Relaxed structures: TaB2

The outermost plane of Ta on both faces of a (11-20) film of TaB2 was replaced by Mn, Nb or Mo. The film has 18 atoms in its cell. They relaxed, at the in-plane lattice that an earlier step gave it.

A (11-20) film of TaB2, about 9 Å thick, relaxed in PBEsol (GPAW):
18
Lattice="3.2844 0 0 0 5.3511 0 0 0 20.7236" pbc="T T F"
B 1.642 0.872 6.493
B 1.642 4.479 6.493
Ta 0 2.676 6.6
Ta 0 0 7.995
B 1.642 1.78 8.031
B 1.642 3.571 8.031
B 1.642 0.893 9.585
Ta 0 2.676 9.598
B 1.642 4.459 9.585
Ta 0 0 11.126
B 1.642 1.783 11.139
B 1.642 3.568 11.139
B 1.642 0.895 12.693
Ta 0 2.676 12.729
B 1.642 4.456 12.693
Ta 0 0 14.124
B 1.642 1.803 14.231
B 1.642 3.548 14.231

A (11-20) film of TaB2, about 9 Å thick, with Mn for the outermost Ta, spin-polarized, relaxed in PBEsol (GPAW):
18
Lattice="3.2844 0 0 0 5.3511 0 0 0 20.7387" pbc="T T F"
B 1.642 0.85 6.544
B 1.642 4.501 6.544
Mn 0 2.676 6.778
Ta 0 0 8.03
B 1.642 1.79 8.003
B 1.642 3.561 8.003
B 1.642 0.894 9.594
Ta 0 2.676 9.596
B 1.642 4.457 9.594
Ta 0 0 11.142
B 1.642 1.781 11.144
B 1.642 3.57 11.144
B 1.642 0.885 12.736
Ta 0 2.676 12.709
B 1.642 4.466 12.736
Mn 0 0 13.961
B 1.642 1.826 14.195
B 1.642 3.525 14.195

A (11-20) film of TaB2, about 9 Å thick, with Nb for the outermost Ta, relaxed in PBEsol (GPAW):
18
Lattice="3.2844 0 0 0 5.3511 0 0 0 20.7387" pbc="T T F"
B 1.642 0.864 6.513
B 1.642 4.487 6.513
Nb 0 2.676 6.605
Ta 0 0 8.014
B 1.642 1.781 8.034
B 1.642 3.57 8.034
B 1.642 0.894 9.592
Ta 0 2.676 9.607
B 1.642 4.457 9.592
Ta 0 0 11.132
B 1.642 1.782 11.146
B 1.642 3.569 11.146
B 1.642 0.894 12.705
Ta 0 2.676 12.725
B 1.642 4.457 12.705
Nb 0 0 14.134
B 1.642 1.812 14.226
B 1.642 3.54 14.226

A (11-20) film of TaB2, about 9 Å thick, with Mo for the outermost Ta, relaxed in PBEsol (GPAW):
18
Lattice="3.2844 0 0 0 5.3511 0 0 0 20.7387" pbc="T T F"
B 1.642 0.879 6.491
B 1.642 4.472 6.491
Mo 0 2.676 6.706
Ta 0 0 7.996
B 1.642 1.777 8.032
B 1.642 3.574 8.032
B 1.642 0.889 9.586
Ta 0 2.676 9.603
B 1.642 4.462 9.586
Ta 0 0 11.135
B 1.642 1.787 11.153
B 1.642 3.564 11.153
B 1.642 0.899 12.707
Ta 0 2.676 12.743
B 1.642 4.452 12.707
Mo 0 0 14.033
B 1.642 1.796 14.247
B 1.642 3.555 14.247
